Orthorhombic ScInCaSe3 from first principles

This crystal was modelled from ScInZnSe3 (Cmcm) by replacing Zn by Ca.

How was it computed?
PBEsol: plane-wave DFT, gave the structure
HSE06: hybrid DFT, relaxed for itself
MACE-MPA-0: machine-learned potential, relaxed for itself

Computing times, on virtual CPUs of a shared AMD EPYC server
Method | k-points | One run
PBEsol | 7×7×3 | 79 s on 1 CPU
r2SCAN | 7×7×3 | 69 s on 1 CPU
r2SCAN0 | 4×4×2 | 72 s on 4 CPUs
HSE06 | 4×4×2 | 90 s on 2 CPUs
MACE-MPA-0 | n/a | under 1 s on 1 CPU
One run is the wall time to compute the 12-atom cell from scratch, at fixed geometry with those k-points, plus any analysis of its bands, orbitals and charges, which differs between methods. Semilocal runs correct the energies, forces and stresses of r2SCAN0 and HSE06 for a coarse k-mesh, and a single run's time leaves them out.

An atom moved by 1.3 Å as the cell relaxed, so its bonds may not be those that it was built with. A machine-learned potential finds that this structure, once disturbed, distorts and gains at least 92 meV per atom. The HSE06 k-mesh is coarse, which can put its gap about 0.05 eV off.

Where are the atoms?
data_ScInCaSe3
_symmetry_space_group_name_H-M 'Cmcm'
_symmetry_Int_Tables_number 63
_cell_length_a 3.886
_cell_length_b 14.25
_cell_length_c 11.303
_cell_angle_alpha 90
_cell_angle_beta 90
_cell_angle_gamma 90
loop_
_atom_site_label
_atom_site_fract_x
_atom_site_fract_y
_atom_site_fract_z
Sc1 0 0 0
Ca1 0 0.6298 0.25
Se1 0 0.0208 0.75
Se2 0 0.6291 0.0069
In1 0 0.3329 0.25

What does the calculation predict?
Band gap (eV): PBEsol gives 0.90, HSE06 gives 1.76
Formation energy (eV/atom): PBEsol gives −1.285, HSE06 gives −1.456, MACE-MPA-0 gives −1.278
Volume per atom (Å³): PBEsol gives 26.08, HSE06 gives 27.43, MACE-MPA-0 gives 27.84
Harmonic-mean electron mass (m_e): PBEsol gives 0.577, HSE06 gives 0.580

In PBEsol the gap is indirect; the valence edge is mainly Se p. r2SCAN0 typically makes a semiconductor's gap 0.7 eV too wide. The hybrid r2SCAN0 in a DFT program disagrees on the band gap, giving 2.58 eV.

What is known of its stability?
At 0 K, PBEsol finds it unstable against strain.